Relaxed structures: TaSiTe

In TaSiTe, a fraction x of the Ta atoms was replaced by Zr. Every composition used one cell of 12 atoms with 4 of these sites, and the atoms and the lattice relaxed.

TaSiTe (P4/nmm), relaxed in SCAN+rVV10 (VASP):
{"group": "P4/nmm", "origin": 2, "cell": {"a": 3.502, "c": 10.151}, "sites": [["Si", "2a", 0.25, 0.75, 0], ["Ta", "2c", 0.25, 0.25, 0.8091], ["Te", "2c", 0.25, 0.25, 0.3339]]}

TaSiTe (P4/nmm), relaxed in HSE06+D3(BJ) (our DFT code):
{"group": "P4/nmm", "origin": 2, "cell": {"a": 3.463, "c": 9.699}, "sites": [["Si", "2a", 0.25, 0.75, 0], ["Ta", "2c", 0.25, 0.25, 0.8], ["Te", "2c", 0.25, 0.25, 0.3478]]}

ZrTa3Si4Te4 (I4mm), relaxed in rVV10 (our DFT code):
{"group": "I4mm", "cell": {"a": 5.086, "c": 20.527}, "sites": [["Si", "8c", 0.249, 0.249, 0.2485], ["Ta", "2a", 0, 0, 0.3451], ["Ta", "4b", 0, 0.5, 0.1528], ["Te", "2a", 0, 0, 0.0814], ["Te", "2a", 0, 0, 0.5813], ["Te", "4b", 0, 0.5, 0.4208], ["Zr", "2a", 0, 0, 0.851]]}

ZrTa3Si4Te4 (I4mm), relaxed in SCAN+rVV10 (VASP):
{"group": "I4mm", "cell": {"a": 5.011, "c": 20.335}, "sites": [["Si", "8c", 0.2489, 0.2489, 0.2482], ["Ta", "2a", 0, 0, 0.3444], ["Ta", "4b", 0, 0.5, 0.1531], ["Te", "2a", 0, 0, 0.0835], ["Te", "2a", 0, 0, 0.5833], ["Te", "4b", 0, 0.5, 0.4194], ["Zr", "2a", 0, 0, 0.851]]}

ZrTa3Si4Te4 (I4mm), relaxed in r2SCAN+rVV10 (our DFT code):
{"group": "I4mm", "cell": {"a": 5.032, "c": 20.293}, "sites": [["Si", "8c", 0.2488, 0.2488, 0.2484], ["Ta", "2a", 0, 0, 0.3452], ["Ta", "4b", 0, 0.5, 0.1526], ["Te", "2a", 0, 0, 0.0823], ["Te", "2a", 0, 0, 0.5823], ["Te", "4b", 0, 0.5, 0.42], ["Zr", "2a", 0, 0, 0.8515]]}

ZrTaSi2Te2 (Imma), relaxed in rVV10 (our DFT code):
{"group": "Imma", "cell": {"a": 5.14, "b": 5.143, "c": 20.43}, "sites": [["Si", "8g", 0.25, 0.0024, 0.25], ["Ta", "4e", 0, 0.25, 0.1533], ["Te", "4e", 0, 0.25, 0.4213], ["Te", "4e", 0, 0.25, 0.9214], ["Zr", "4e", 0, 0.25, 0.6469]]}

ZrTaSi2Te2 (Imma), relaxed in SCAN+rVV10 (VASP):
{"group": "Imma", "cell": {"a": 5.072, "b": 5.076, "c": 20.161}, "sites": [["Si", "8g", 0.25, 0.0027, 0.25], ["Ta", "4e", 0, 0.25, 0.1534], ["Te", "4e", 0, 0.25, 0.4204], ["Te", "4e", 0, 0.25, 0.9205], ["Zr", "4e", 0, 0.25, 0.6464]]}

ZrTaSi2Te2 (Imma), relaxed in r2SCAN+rVV10 (our DFT code):
{"group": "Imma", "cell": {"a": 5.085, "b": 5.089, "c": 20.183}, "sites": [["Si", "8g", 0.25, 0.0028, 0.25], ["Ta", "4e", 0, 0.25, 0.347], ["Te", "4e", 0, 0.25, 0.0792], ["Te", "4e", 0, 0.25, 0.5791], ["Zr", "4e", 0, 0.25, 0.8538]]}

ZrTaSi2Te2 (Imma), relaxed in HSE06+D3(BJ) (our DFT code):
{"group": "Imma", "cell": {"a": 5.014, "b": 5.017, "c": 19.052}, "sites": [["Si", "8g", 0.25, 0.0018, 0.25], ["Ta", "4e", 0, 0.25, 0.1478], ["Te", "4e", 0, 0.25, 0.4272], ["Te", "4e", 0, 0.25, 0.9277], ["Zr", "4e", 0, 0.25, 0.6415]]}

Zr3TaSi4Te4 (I4mm), relaxed in rVV10 (our DFT code):
{"group": "I4mm", "cell": {"a": 5.195, "c": 20.386}, "sites": [["Si", "8c", 0.2484, 0.2484, 0.2483], ["Ta", "2a", 0, 0, 0.1512], ["Te", "2a", 0, 0, 0.4237], ["Te", "2a", 0, 0, 0.9237], ["Te", "4b", 0, 0.5, 0.0784], ["Zr", "2a", 0, 0, 0.645], ["Zr", "4b", 0, 0.5, 0.3532]]}

Zr3TaSi4Te4 (I4mm), relaxed in SCAN+rVV10 (VASP):
{"group": "I4mm", "cell": {"a": 5.13, "c": 20.248}, "sites": [["Si", "8c", 0.2483, 0.2483, 0.2479], ["Ta", "2a", 0, 0, 0.1518], ["Te", "2a", 0, 0, 0.4227], ["Te", "2a", 0, 0, 0.9228], ["Te", "4b", 0, 0.5, 0.08], ["Zr", "2a", 0, 0, 0.6449], ["Zr", "4b", 0, 0.5, 0.353]]}

Zr3TaSi4Te4 (I4mm), relaxed in r2SCAN+rVV10 (our DFT code):
{"group": "I4mm", "cell": {"a": 5.143, "c": 20.135}, "sites": [["Si", "8c", 0.2483, 0.2483, 0.2482], ["Ta", "2a", 0, 0, 0.1508], ["Te", "2a", 0, 0, 0.4234], ["Te", "2a", 0, 0, 0.9234], ["Te", "4b", 0, 0.5, 0.0789], ["Zr", "2a", 0, 0, 0.6444], ["Zr", "4b", 0, 0.5, 0.3539]]}

ZrSiTe (P4/nmm), relaxed in r2SCAN+D3(BJ) (our DFT code):
{"group": "P4/nmm", "origin": 2, "cell": {"a": 3.672, "c": 9.891}, "sites": [["Si", "2a", 0.25, 0.75, 0], ["Te", "2c", 0.25, 0.25, 0.3506], ["Zr", "2c", 0.25, 0.25, 0.7853]]}

ZrSiTe (P4/nmm), relaxed in rVV10 (our DFT code):
{"group": "P4/nmm", "origin": 2, "cell": {"a": 3.716, "c": 10.079}, "sites": [["Si", "2a", 0.25, 0.75, 0], ["Te", "2c", 0.25, 0.25, 0.3498], ["Zr", "2c", 0.25, 0.25, 0.7877]]}

ZrSiTe (P4/nmm), relaxed in SCAN+rVV10 (VASP):
{"group": "P4/nmm", "origin": 2, "cell": {"a": 3.677, "c": 9.945}, "sites": [["Si", "2a", 0.25, 0.75, 0], ["Te", "2c", 0.25, 0.25, 0.3495], ["Zr", "2c", 0.25, 0.25, 0.7864]]}

ZrSiTe (P4/nmm), relaxed in r2SCAN+rVV10 (our DFT code):
{"group": "P4/nmm", "origin": 2, "cell": {"a": 3.682, "c": 9.917}, "sites": [["Si", "2a", 0.25, 0.75, 0], ["Te", "2c", 0.25, 0.25, 0.3502], ["Zr", "2c", 0.25, 0.25, 0.7855]]}

ZrSiTe (P4/nmm), relaxed in HSE06+D3(BJ) (our DFT code) (doubtful: it relaxed to a cell whose proportions differ from the given one's by over 8%):
{"group": "P4/nmm", "origin": 2, "cell": {"a": 3.682, "c": 8.787}, "sites": [["Si", "2a", 0.25, 0.75, 0], ["Te", "2c", 0.25, 0.25, 0.3723], ["Zr", "2c", 0.25, 0.25, 0.7631]]}
